Relaxed structures: KCl

The outermost plane of K on both faces of a (110) film of KCl was replaced by Na, Rb or Ag. The film has 10 atoms in its cell. They relaxed, at the in-plane lattice that an earlier step gave it.

A (110) film of KCl, about 11 Å thick, relaxed in PBE:
10
Lattice="4.4918 0 0 0 6.3523 0 0 0 22.025" pbc="T T F"
Cl 2.246 0 6.543
K 2.246 3.176 6.625
K 0 0 8.694
Cl 0 3.176 8.728
Cl 2.246 0 11.012
K 2.246 3.176 11.012
K 0 0 13.331
Cl 0 3.176 13.297
K 2.246 3.176 15.4
Cl 2.246 0 15.482

A (110) film of KCl, about 11 Å thick, with Na for the outermost K, relaxed in PBE:
10
Lattice="4.4918 0 0 0 6.3523 0 0 0 21.9363" pbc="T T F"
Cl 2.246 0 6.641
Na 2.246 3.176 6.932
K 0 0 8.643
Cl 0 3.176 8.58
Cl 2.246 0 10.968
K 2.246 3.176 10.968
K 0 0 13.293
Cl 0 3.176 13.356
Na 2.246 3.176 15.005
Cl 2.246 0 15.295

A (110) film of KCl, about 11 Å thick, with Rb for the outermost K, relaxed in PBE:
10
Lattice="4.4918 0 0 0 6.3523 0 0 0 21.9363" pbc="T T F"
Rb 2.246 3.176 6.411
Cl 2.246 0 6.452
K 0 0 8.657
Cl 0 3.176 8.707
Cl 2.246 0 10.968
K 2.246 3.176 10.968
Cl 0 3.176 13.229
K 0 0 13.279
Cl 2.246 0 15.485
Rb 2.246 3.176 15.526

A (110) film of KCl, about 11 Å thick, with Ag for the outermost K, relaxed in PBE:
10
Lattice="4.4918 0 0 0 6.3523 0 0 0 21.9363" pbc="T T F"
Cl 2.246 0 6.712
Ag 2.246 3.176 7.173
Cl 0 3.176 8.518
K 0 0 8.615
Cl 2.246 0 10.968
K 2.246 3.176 10.968
K 0 0 13.321
Cl 0 3.176 13.419
Ag 2.246 3.176 14.764
Cl 2.246 0 15.225
